Triclinic Ba2OHI from first principles

Ba2OHI was built from Ba2OHI (C2/m) by rearranging the H and O atoms into a pattern of space group P-1.

Structure relaxed by r2SCAN in the program VASP. Also run on that structure: the hybrid HSE06 (VASP).

Computing times, on virtual CPUs of a shared AMD EPYC server
Method | k-points | One run
r2SCAN (VASP) | 3×3×2 | not given
r2SCAN (GPAW) | 3×3×2 | 77 min on 8 CPUs
r2SCAN50 (VASP) | 2×2×1 | not given
HSE06 (VASP) | 2×2×1 | not given
One run is the wall time to compute the 20-atom cell from scratch, at fixed geometry with those k-points, plus any analysis of its bands, orbitals and charges, which differs between methods.

Spin-orbit coupling is left out of the properties listed below, though the crystal holds I. The formation energy's elemental references include the I2 molecule.

data_Ba2OHI
_symmetry_space_group_name_H-M 'P-1'
_symmetry_Int_Tables_number 2
_cell_length_a 7.355
_cell_length_b 9.013
_cell_length_c 9.699
_cell_angle_alpha 103.45
_cell_angle_beta 94.88
_cell_angle_gamma 108.02
loop_
_atom_site_label
_atom_site_fract_x
_atom_site_fract_y
_atom_site_fract_z
H1 0.3666 0.6106 0.0726
O1 0.3525 0.1039 0.067
H2 0.11 0.8138 0.1869
O2 0.1078 0.3321 0.1853
I1 0.7172 0.0166 0.3729
I2 0.2976 0.4777 0.638
Ba1 0.2379 0.1488 0.2958
Ba2 0.2276 0.6154 0.3123
Ba3 0.2546 0.2909 0.9533
Ba4 0.7298 0.1884 0.0674

Property | Method and value
Band gap (eV) | r2SCAN gives 3.40, HSE06 gives 4.17
Formation energy (eV/atom) | r2SCAN gives −2.065
Volume per atom (Å³) | r2SCAN gives 29.30
Harmonic-mean electron mass (m_e) | r2SCAN gives 1.306

In r2SCAN the gap is direct in this ordered cell; the valence edge is mainly O p and H s; the conduction edge is mainly Ba d. r2SCAN50 typically makes a semiconductor's gap 2.2 eV too wide. The hybrid r2SCAN50 in the program VASP disagrees on the band gap, giving 6.80 eV.

At 0 K, the machine-learned potential MACE-MPA-0 finds no imaginary vibration in a supercell of 40 atoms. In r2SCAN another ordering, of space group P-1, lies 6 meV/atom lower.